Relaxed structures: Ga2PSb

Biaxial strain was applied to Ga2PSb in the (0001) plane. Positive strain is tensile. Indices refer to the conventional cell of the ordered crystal (R3m). On the cubic axes of the simpler crystal in which P and Sb aren't told apart, (0001) is of the type {111}. The atoms and the rest of the lattice relaxed, so that the only stress is the imposed one.

Ga2PSb (R3m), relaxed in optB88-vdW (VASP):
{"group": "R3m", "cell": {"a": 4.143, "c": 40.651}, "sites": [["Ga", "3a", 0, 0, 0.2577], ["Ga", "3a", 0, 0, 0.5004], ["Ga", "3a", 0, 0, 0.7425], ["Ga", "3a", 0, 0, 0], ["P", "3a", 0, 0, 0.0589], ["P", "3a", 0, 0, 0.3161], ["Sb", "3a", 0, 0, 0.5657], ["Sb", "3a", 0, 0, 0.8087]]}

Ga2PSb (R3m), relaxed in BEEF-vdW (VASP):
{"group": "R3m", "cell": {"a": 4.167, "c": 40.916}, "sites": [["Ga", "3a", 0, 0, 0.2579], ["Ga", "3a", 0, 0, 0.5004], ["Ga", "3a", 0, 0, 0.7423], ["Ga", "3a", 0, 0, 0], ["P", "3a", 0, 0, 0.0587], ["P", "3a", 0, 0, 0.3161], ["Sb", "3a", 0, 0, 0.5658], ["Sb", "3a", 0, 0, 0.8086]]}

Ga2PSb (R3m), relaxed in revPBE0+SOC (our DFT code):
{"group": "R3m", "cell": {"a": 4.119, "c": 40.462}, "sites": [["Ga", "3a", 0, 0, 0.0001], ["Ga", "3a", 0, 0, 0.2566], ["Ga", "3a", 0, 0, 0.4996], ["Ga", "3a", 0, 0, 0.743], ["P", "3a", 0, 0, 0.6844], ["P", "3a", 0, 0, 0.9411], ["Sb", "3a", 0, 0, 0.1909], ["Sb", "3a", 0, 0, 0.4344]]}

Ga2PSb (R3m), relaxed in LDA (SIESTA):
{"group": "R3m", "cell": {"a": 4.074, "c": 39.943}, "sites": [["Ga", "3a", 0, 0, 0.0001], ["Ga", "3a", 0, 0, 0.2574], ["Ga", "3a", 0, 0, 0.4996], ["Ga", "3a", 0, 0, 0.7424], ["P", "3a", 0, 0, 0.6838], ["P", "3a", 0, 0, 0.9409], ["Sb", "3a", 0, 0, 0.1914], ["Sb", "3a", 0, 0, 0.4344]]}

Ga2PSb (R3m), -2.4% biaxial strain in the (0001) plane, relaxed in r2SCAN (our DFT code):
{"group": "R3m", "cell": {"a": 4.003, "c": 40.663}, "sites": [["Ga", "3a", 0, 0, 0.2567], ["Ga", "3a", 0, 0, 0.4991], ["Ga", "3a", 0, 0, 0.7422], ["Ga", "3a", 0, 0, 0.9997], ["P", "3a", 0, 0, 0.6844], ["P", "3a", 0, 0, 0.9414], ["Sb", "3a", 0, 0, 0.1917], ["Sb", "3a", 0, 0, 0.4348]]}

Ga2PSb (R3m), -2.4% biaxial strain in the (0001) plane, relaxed in PBEsol (our DFT code):
{"group": "R3m", "cell": {"a": 3.989, "c": 40.585}, "sites": [["Ga", "3a", 0, 0, 0.2572], ["Ga", "3a", 0, 0, 0.4991], ["Ga", "3a", 0, 0, 0.7417], ["Ga", "3a", 0, 0, 0.9997], ["P", "3a", 0, 0, 0.6841], ["P", "3a", 0, 0, 0.9413], ["Sb", "3a", 0, 0, 0.1921], ["Sb", "3a", 0, 0, 0.4348]]}

Ga2PSb (R3m), -2.4% biaxial strain in the (0001) plane, relaxed in r2SCAN+rVV10 (our DFT code):
{"group": "R3m", "cell": {"a": 3.987, "c": 40.532}, "sites": [["Ga", "3a", 0, 0, 0.2568], ["Ga", "3a", 0, 0, 0.4991], ["Ga", "3a", 0, 0, 0.7421], ["Ga", "3a", 0, 0, 0.9997], ["P", "3a", 0, 0, 0.6843], ["P", "3a", 0, 0, 0.9414], ["Sb", "3a", 0, 0, 0.1918], ["Sb", "3a", 0, 0, 0.4349]]}

Ga2PSb (R3m), -2.4% biaxial strain in the (0001) plane, relaxed in HSE06 (our DFT code):
{"group": "R3m", "cell": {"a": 4.005, "c": 40.743}, "sites": [["Ga", "3a", 0, 0, 0.0002], ["Ga", "3a", 0, 0, 0.2577], ["Ga", "3a", 0, 0, 0.5009], ["Ga", "3a", 0, 0, 0.7435], ["P", "3a", 0, 0, 0.0586], ["P", "3a", 0, 0, 0.3155], ["Sb", "3a", 0, 0, 0.5652], ["Sb", "3a", 0, 0, 0.8084]]}

Ga2PSb (R3m), -2.4% biaxial strain in the (0001) plane, relaxed in revPBE0+SOC (our DFT code):
{"group": "R3m", "cell": {"a": 4.02, "c": 40.888}, "sites": [["Ga", "3a", 0, 0, 0.0002], ["Ga", "3a", 0, 0, 0.2577], ["Ga", "3a", 0, 0, 0.5009], ["Ga", "3a", 0, 0, 0.7435], ["P", "3a", 0, 0, 0.0586], ["P", "3a", 0, 0, 0.3155], ["Sb", "3a", 0, 0, 0.5652], ["Sb", "3a", 0, 0, 0.8084]]}

Ga2PSb (R3m), -2.4% biaxial strain in the (0001) plane, relaxed in LDA (SIESTA):
{"group": "R3m", "cell": {"a": 3.977, "c": 40.404}, "sites": [["Ga", "3a", 0, 0, 0.2571], ["Ga", "3a", 0, 0, 0.4991], ["Ga", "3a", 0, 0, 0.7418], ["Ga", "3a", 0, 0, 0.9997], ["P", "3a", 0, 0, 0.6841], ["P", "3a", 0, 0, 0.9413], ["Sb", "3a", 0, 0, 0.192], ["Sb", "3a", 0, 0, 0.4348]]}

Ga2PSb (R3m), -1.2% biaxial strain in the (0001) plane, relaxed in r2SCAN (our DFT code):
{"group": "R3m", "cell": {"a": 4.052, "c": 40.438}, "sites": [["Ga", "3a", 0, 0, 0.257], ["Ga", "3a", 0, 0, 0.4994], ["Ga", "3a", 0, 0, 0.7424], ["Ga", "3a", 0, 0, 0.9998], ["P", "3a", 0, 0, 0.6843], ["P", "3a", 0, 0, 0.9412], ["Sb", "3a", 0, 0, 0.1914], ["Sb", "3a", 0, 0, 0.4346]]}

Ga2PSb (R3m), -1.2% biaxial strain in the (0001) plane, relaxed in PBEsol (our DFT code):
{"group": "R3m", "cell": {"a": 4.038, "c": 40.346}, "sites": [["Ga", "3a", 0, 0, 0.2573], ["Ga", "3a", 0, 0, 0.4993], ["Ga", "3a", 0, 0, 0.742], ["Ga", "3a", 0, 0, 0.9999], ["P", "3a", 0, 0, 0.684], ["P", "3a", 0, 0, 0.9412], ["Sb", "3a", 0, 0, 0.1917], ["Sb", "3a", 0, 0, 0.4346]]}

Ga2PSb (R3m), -1.2% biaxial strain in the (0001) plane, relaxed in r2SCAN+rVV10 (our DFT code):
{"group": "R3m", "cell": {"a": 4.036, "c": 40.301}, "sites": [["Ga", "3a", 0, 0, 0.257], ["Ga", "3a", 0, 0, 0.4994], ["Ga", "3a", 0, 0, 0.7423], ["Ga", "3a", 0, 0, 0.9998], ["P", "3a", 0, 0, 0.6842], ["P", "3a", 0, 0, 0.9412], ["Sb", "3a", 0, 0, 0.1915], ["Sb", "3a", 0, 0, 0.4346]]}

Ga2PSb (R3m), -1.2% biaxial strain in the (0001) plane, relaxed in HSE06 (our DFT code):
{"group": "R3m", "cell": {"a": 4.054, "c": 40.521}, "sites": [["Ga", "3a", 0, 0, 0.2566], ["Ga", "3a", 0, 0, 0.4994], ["Ga", "3a", 0, 0, 0.7426], ["Ga", "3a", 0, 0, 0.9999], ["P", "3a", 0, 0, 0.6844], ["P", "3a", 0, 0, 0.9412], ["Sb", "3a", 0, 0, 0.1913], ["Sb", "3a", 0, 0, 0.4346]]}

Ga2PSb (R3m), -1.2% biaxial strain in the (0001) plane, relaxed in revPBE0+SOC (our DFT code):
{"group": "R3m", "cell": {"a": 4.07, "c": 40.672}, "sites": [["Ga", "3a", 0, 0, 0.0001], ["Ga", "3a", 0, 0, 0.2573], ["Ga", "3a", 0, 0, 0.5006], ["Ga", "3a", 0, 0, 0.7434], ["P", "3a", 0, 0, 0.0588], ["P", "3a", 0, 0, 0.3156], ["Sb", "3a", 0, 0, 0.5654], ["Sb", "3a", 0, 0, 0.8088]]}

Ga2PSb (R3m), -1.2% biaxial strain in the (0001) plane, relaxed in LDA (SIESTA):
{"group": "R3m", "cell": {"a": 4.026, "c": 40.17}, "sites": [["Ga", "3a", 0, 0, 0.0001], ["Ga", "3a", 0, 0, 0.2579], ["Ga", "3a", 0, 0, 0.5006], ["Ga", "3a", 0, 0, 0.7427], ["P", "3a", 0, 0, 0.0589], ["P", "3a", 0, 0, 0.316], ["Sb", "3a", 0, 0, 0.5654], ["Sb", "3a", 0, 0, 0.8083]]}

Ga2PSb (R3m), +1.2% biaxial strain in the (0001) plane, relaxed in r2SCAN (our DFT code):
{"group": "R3m", "cell": {"a": 4.151, "c": 40.013}, "sites": [["Ga", "3a", 0, 0, 0.0001], ["Ga", "3a", 0, 0, 0.2573], ["Ga", "3a", 0, 0, 0.4999], ["Ga", "3a", 0, 0, 0.7429], ["P", "3a", 0, 0, 0.684], ["P", "3a", 0, 0, 0.9408], ["Sb", "3a", 0, 0, 0.1909], ["Sb", "3a", 0, 0, 0.4342]]}

Ga2PSb (R3m), +1.2% biaxial strain in the (0001) plane, relaxed in PBEsol (our DFT code):
{"group": "R3m", "cell": {"a": 4.136, "c": 39.894}, "sites": [["Ga", "3a", 0, 0, 0.2574], ["Ga", "3a", 0, 0, 0.5002], ["Ga", "3a", 0, 0, 0.7425], ["Ga", "3a", 0, 0, 0.9998], ["P", "3a", 0, 0, 0.0592], ["P", "3a", 0, 0, 0.3162], ["Sb", "3a", 0, 0, 0.5658], ["Sb", "3a", 0, 0, 0.8089]]}

Ga2PSb (R3m), +1.2% biaxial strain in the (0001) plane, relaxed in r2SCAN+rVV10 (our DFT code):
{"group": "R3m", "cell": {"a": 4.134, "c": 39.862}, "sites": [["Ga", "3a", 0, 0, 0.2572], ["Ga", "3a", 0, 0, 0.5001], ["Ga", "3a", 0, 0, 0.7427], ["Ga", "3a", 0, 0, 0.9999], ["P", "3a", 0, 0, 0.0592], ["P", "3a", 0, 0, 0.3161], ["Sb", "3a", 0, 0, 0.5658], ["Sb", "3a", 0, 0, 0.809]]}

Ga2PSb (R3m), +1.2% biaxial strain in the (0001) plane, relaxed in HSE06 (our DFT code):
{"group": "R3m", "cell": {"a": 4.153, "c": 40.097}, "sites": [["Ga", "3a", 0, 0, 0.0003], ["Ga", "3a", 0, 0, 0.2567], ["Ga", "3a", 0, 0, 0.4998], ["Ga", "3a", 0, 0, 0.7432], ["P", "3a", 0, 0, 0.6842], ["P", "3a", 0, 0, 0.9409], ["Sb", "3a", 0, 0, 0.1906], ["Sb", "3a", 0, 0, 0.4342]]}

Ga2PSb (R3m), +1.2% biaxial strain in the (0001) plane, relaxed in revPBE0+SOC (our DFT code):
{"group": "R3m", "cell": {"a": 4.168, "c": 40.269}, "sites": [["Ga", "3a", 0, 0, 0.2568], ["Ga", "3a", 0, 0, 0.5002], ["Ga", "3a", 0, 0, 0.7433], ["Ga", "3a", 0, 0, 0.9998], ["P", "3a", 0, 0, 0.0591], ["P", "3a", 0, 0, 0.3157], ["Sb", "3a", 0, 0, 0.5658], ["Sb", "3a", 0, 0, 0.8093]]}

Ga2PSb (R3m), +1.2% biaxial strain in the (0001) plane, relaxed in LDA (SIESTA):
{"group": "R3m", "cell": {"a": 4.123, "c": 39.719}, "sites": [["Ga", "3a", 0, 0, 0.2573], ["Ga", "3a", 0, 0, 0.5001], ["Ga", "3a", 0, 0, 0.7426], ["Ga", "3a", 0, 0, 0.9998], ["P", "3a", 0, 0, 0.0593], ["P", "3a", 0, 0, 0.3162], ["Sb", "3a", 0, 0, 0.5659], ["Sb", "3a", 0, 0, 0.8089]]}

Ga2PSb (R3m), +2.4% biaxial strain in the (0001) plane, relaxed in r2SCAN (our DFT code):
{"group": "R3m", "cell": {"a": 4.2, "c": 39.815}, "sites": [["Ga", "3a", 0, 0, 0.0002], ["Ga", "3a", 0, 0, 0.2574], ["Ga", "3a", 0, 0, 0.5001], ["Ga", "3a", 0, 0, 0.7431], ["P", "3a", 0, 0, 0.684], ["P", "3a", 0, 0, 0.9407], ["Sb", "3a", 0, 0, 0.1906], ["Sb", "3a", 0, 0, 0.434]]}

Ga2PSb (R3m), +2.4% biaxial strain in the (0001) plane, relaxed in PBEsol (our DFT code):
{"group": "R3m", "cell": {"a": 4.185, "c": 39.68}, "sites": [["Ga", "3a", 0, 0, 0.0003], ["Ga", "3a", 0, 0, 0.2576], ["Ga", "3a", 0, 0, 0.5001], ["Ga", "3a", 0, 0, 0.7429], ["P", "3a", 0, 0, 0.6837], ["P", "3a", 0, 0, 0.9406], ["Sb", "3a", 0, 0, 0.1908], ["Sb", "3a", 0, 0, 0.4339]]}

Ga2PSb (R3m), +2.4% biaxial strain in the (0001) plane, relaxed in optB88-vdW (VASP):
{"group": "R3m", "cell": {"a": 4.243, "c": 40.225}, "sites": [["Ga", "3a", 0, 0, 0.0003], ["Ga", "3a", 0, 0, 0.2575], ["Ga", "3a", 0, 0, 0.5001], ["Ga", "3a", 0, 0, 0.7429], ["P", "3a", 0, 0, 0.6839], ["P", "3a", 0, 0, 0.9408], ["Sb", "3a", 0, 0, 0.1907], ["Sb", "3a", 0, 0, 0.4339]]}

Ga2PSb (R3m), +2.4% biaxial strain in the (0001) plane, relaxed in BEEF-vdW (VASP):
{"group": "R3m", "cell": {"a": 4.267, "c": 40.508}, "sites": [["Ga", "3a", 0, 0, 0.0002], ["Ga", "3a", 0, 0, 0.2576], ["Ga", "3a", 0, 0, 0.5], ["Ga", "3a", 0, 0, 0.7428], ["P", "3a", 0, 0, 0.6839], ["P", "3a", 0, 0, 0.9409], ["Sb", "3a", 0, 0, 0.1907], ["Sb", "3a", 0, 0, 0.4338]]}

Ga2PSb (R3m), +2.4% biaxial strain in the (0001) plane, relaxed in r2SCAN+rVV10 (our DFT code):
{"group": "R3m", "cell": {"a": 4.183, "c": 39.656}, "sites": [["Ga", "3a", 0, 0, 0.0002], ["Ga", "3a", 0, 0, 0.2574], ["Ga", "3a", 0, 0, 0.5001], ["Ga", "3a", 0, 0, 0.7431], ["P", "3a", 0, 0, 0.6839], ["P", "3a", 0, 0, 0.9406], ["Sb", "3a", 0, 0, 0.1907], ["Sb", "3a", 0, 0, 0.434]]}

Ga2PSb (R3m), +2.4% biaxial strain in the (0001) plane, relaxed in HSE06 (our DFT code):
{"group": "R3m", "cell": {"a": 4.202, "c": 39.907}, "sites": [["Ga", "3a", 0, 0, 0.2565], ["Ga", "3a", 0, 0, 0.5], ["Ga", "3a", 0, 0, 0.7432], ["Ga", "3a", 0, 0, 0.9996], ["P", "3a", 0, 0, 0.0592], ["P", "3a", 0, 0, 0.3158], ["Sb", "3a", 0, 0, 0.566], ["Sb", "3a", 0, 0, 0.8097]]}

Ga2PSb (R3m), +2.4% biaxial strain in the (0001) plane, relaxed in revPBE0+SOC (our DFT code):
{"group": "R3m", "cell": {"a": 4.218, "c": 40.084}, "sites": [["Ga", "3a", 0, 0, 0.2565], ["Ga", "3a", 0, 0, 0.5], ["Ga", "3a", 0, 0, 0.7433], ["Ga", "3a", 0, 0, 0.9997], ["P", "3a", 0, 0, 0.0592], ["P", "3a", 0, 0, 0.3157], ["Sb", "3a", 0, 0, 0.566], ["Sb", "3a", 0, 0, 0.8097]]}

Ga2PSb (R3m), +2.4% biaxial strain in the (0001) plane, relaxed in LDA (SIESTA):
{"group": "R3m", "cell": {"a": 4.172, "c": 39.496}, "sites": [["Ga", "3a", 0, 0, 0.0004], ["Ga", "3a", 0, 0, 0.2575], ["Ga", "3a", 0, 0, 0.5001], ["Ga", "3a", 0, 0, 0.7431], ["P", "3a", 0, 0, 0.6837], ["P", "3a", 0, 0, 0.9406], ["Sb", "3a", 0, 0, 0.1907], ["Sb", "3a", 0, 0, 0.4339]]}

Ga2PSb (R3m), +2.4% biaxial strain in the (0001) plane, other dimensions held, relaxed in r2SCAN (our DFT code):
{"group": "R3m", "cell": {"a": 4.2, "c": 40.223}, "sites": [["Ga", "3a", 0, 0, 0.0001], ["Ga", "3a", 0, 0, 0.2572], ["Ga", "3a", 0, 0, 0.5], ["Ga", "3a", 0, 0, 0.743], ["P", "3a", 0, 0, 0.6841], ["P", "3a", 0, 0, 0.9408], ["Sb", "3a", 0, 0, 0.1907], ["Sb", "3a", 0, 0, 0.434]]}

Ga2PSb (R3m), +2.4% biaxial strain in the (0001) plane, other dimensions held, relaxed in PBEsol (our DFT code):
{"group": "R3m", "cell": {"a": 4.185, "c": 40.116}, "sites": [["Ga", "3a", 0, 0, 0.0002], ["Ga", "3a", 0, 0, 0.2575], ["Ga", "3a", 0, 0, 0.4999], ["Ga", "3a", 0, 0, 0.7428], ["P", "3a", 0, 0, 0.6839], ["P", "3a", 0, 0, 0.9408], ["Sb", "3a", 0, 0, 0.1908], ["Sb", "3a", 0, 0, 0.434]]}

Ga2PSb (R3m), +2.4% biaxial strain in the (0001) plane, other dimensions held, relaxed in r2SCAN+rVV10 (our DFT code):
{"group": "R3m", "cell": {"a": 4.183, "c": 40.077}, "sites": [["Ga", "3a", 0, 0, 0.0001], ["Ga", "3a", 0, 0, 0.2573], ["Ga", "3a", 0, 0, 0.5], ["Ga", "3a", 0, 0, 0.743], ["P", "3a", 0, 0, 0.6841], ["P", "3a", 0, 0, 0.9408], ["Sb", "3a", 0, 0, 0.1907], ["Sb", "3a", 0, 0, 0.4341]]}

Ga2PSb (R3m), +2.4% biaxial strain in the (0001) plane, other dimensions held, relaxed in HSE06 (our DFT code):
{"group": "R3m", "cell": {"a": 4.202, "c": 40.308}, "sites": [["Ga", "3a", 0, 0, 0.2566], ["Ga", "3a", 0, 0, 0.5001], ["Ga", "3a", 0, 0, 0.7433], ["Ga", "3a", 0, 0, 0.9998], ["P", "3a", 0, 0, 0.0591], ["P", "3a", 0, 0, 0.3156], ["Sb", "3a", 0, 0, 0.566], ["Sb", "3a", 0, 0, 0.8096]]}

Ga2PSb (R3m), +2.4% biaxial strain in the (0001) plane, other dimensions held, relaxed in revPBE0+SOC (our DFT code):
{"group": "R3m", "cell": {"a": 4.218, "c": 40.466}, "sites": [["Ga", "3a", 0, 0, 0.2566], ["Ga", "3a", 0, 0, 0.5001], ["Ga", "3a", 0, 0, 0.7433], ["Ga", "3a", 0, 0, 0.9998], ["P", "3a", 0, 0, 0.0591], ["P", "3a", 0, 0, 0.3156], ["Sb", "3a", 0, 0, 0.5659], ["Sb", "3a", 0, 0, 0.8096]]}

Ga2PSb (R3m), +2.4% biaxial strain in the (0001) plane, other dimensions held, relaxed in LDA (SIESTA):
{"group": "R3m", "cell": {"a": 4.172, "c": 39.941}, "sites": [["Ga", "3a", 0, 0, 0.0003], ["Ga", "3a", 0, 0, 0.2574], ["Ga", "3a", 0, 0, 0.5], ["Ga", "3a", 0, 0, 0.7429], ["P", "3a", 0, 0, 0.6839], ["P", "3a", 0, 0, 0.9408], ["Sb", "3a", 0, 0, 0.1908], ["Sb", "3a", 0, 0, 0.434]]}
